Relaxed structures from a DFT study of Si on Te's site in Te (P3121)

They can include metastable forms and reference structures, such as a clean host or a free molecule. Learned potentials proposed many of the starting structures, and made any amorphous part.

A periodic cell (SiTe53, charge -1, net moment 1 μB), relaxed in DD-RSH-CAM:
54
Lattice="-13.4167 0 0 -6.7084 -11.6192 0 -6.7084 3.8731 11.8911" pbc="T T T"
Te -14.025 -8.776 0.003
Te -9.525 -8.764 0.016
Te -7.323 -4.965 0.024
Te -5.049 -1.056 0.017
Te -9.562 -1.031 0.025
Te -13.813 -1.021 0.169
Te -18.545 -9.27 0.361
Te -10.029 -3.736 1.895
Te -12.274 -7.698 1.975
Te -7.807 -7.677 2.022
Te -14.521 -3.939 1.962
Te -5.554 -3.898 1.993
Si -12.184 -0.001 1.972
Te -7.778 0.015 1.981
Te -3.271 0.008 1.981
Te -16.775 -7.863 2.064
Te -11.77 -2.388 3.617
Te -13.771 1.008 3.825
Te -14.014 -6.665 3.933
Te -16.197 -2.883 3.943
Te -7.281 -2.84 3.946
Te -9.517 1.03 3.922
Te -5.028 1.049 3.929
Te -18.482 -6.758 4.001
Te -9.581 -6.594 3.961
Te -14.025 -8.791 5.939
Te -9.571 -8.711 5.943
Te -11.805 -4.726 5.888
Te -9.569 -1.073 5.934
Te -18.472 -1.024 5.938
Te -13.947 -1.001 5.909
Te -18.494 -8.849 5.981
Te -20.729 -4.908 5.963
Te -16.183 -4.906 5.983
Te -21.237 -7.692 7.929
Te -12.278 -7.748 7.914
Te -18.939 -3.851 7.927
Te -14.339 -3.861 7.943
Te -10.122 -3.86 7.931
Te -12.269 0.024 7.938
Te -7.821 -0.04 7.925
Te -16.714 0.052 7.896
Te -16.71 -7.765 7.954
Te -22.959 -6.674 9.899
Te -18.439 -6.726 9.899
Te -16.158 -2.853 9.869
Te -20.691 -2.825 9.879
Te -9.552 0.938 9.893
Te -14.004 1.028 9.909
Te -18.475 1.088 9.863
Te -13.928 -6.762 9.95
Te -11.8 -3.021 9.971
Te -18.483 -1.002 11.848
Te -9.632 -1.174 11.867

A periodic cell (SiTe53, charge -2), relaxed in DD-RSH-CAM:
54
Lattice="-13.4167 0 0 -6.7084 -11.6192 0 -6.7084 3.8731 11.8911" pbc="T T T"
Te -14.028 -8.78 0.001
Te -9.514 -8.767 0.025
Te -7.323 -4.958 0.035
Te -5.017 -1.05 0.025
Te -9.569 -1.031 0.001
Te -13.816 -1.008 0.182
Te -18.528 -9.325 0.38
Te -10.043 -3.713 1.897
Te -12.27 -7.703 1.976
Te -7.809 -7.681 2.034
Te -14.52 -3.926 1.959
Te -5.555 -3.891 2.002
Si -12.165 0.01 2.01
Te -7.799 0.014 1.975
Te -3.208 0.014 1.99
Te -16.781 -7.87 2.059
Te -11.776 -2.316 3.583
Te -13.818 0.992 3.823
Te -14.008 -6.674 3.93
Te -9.529 1.032 3.926
Te -4.992 1.042 3.926
Te -18.483 -6.775 4.006
Te -9.594 -6.596 3.976
Te -16.187 -2.881 3.951
Te -7.282 -2.833 3.95
Te -14.025 -8.797 5.943
Te -11.81 -4.718 5.883
Te -9.587 -1.068 5.936
Te -18.447 -1.012 5.944
Te -13.96 -1.012 5.933
Te -18.502 -8.868 5.979
Te -9.586 -8.703 5.964
Te -20.729 -4.901 5.965
Te -16.167 -4.912 5.986
Te -16.697 -7.769 7.947
Te -12.273 -7.756 7.93
Te -21.247 -7.682 7.934
Te -18.931 -3.854 7.929
Te -14.315 -3.87 7.948
Te -10.125 -3.849 7.928
Te -12.263 0.027 7.942
Te -7.825 -0.03 7.923
Te -16.693 0.058 7.914
Te -13.947 -6.773 9.94
Te -22.987 -6.67 9.893
Te -18.417 -6.737 9.905
Te -16.145 -2.86 9.875
Te -20.687 -2.83 9.877
Te -14.001 1.032 9.902
Te -9.553 0.952 9.891
Te -18.478 1.104 9.852
Te -11.806 -3.03 9.982
Te -18.484 -0.983 11.848
Te -9.635 -1.159 11.861
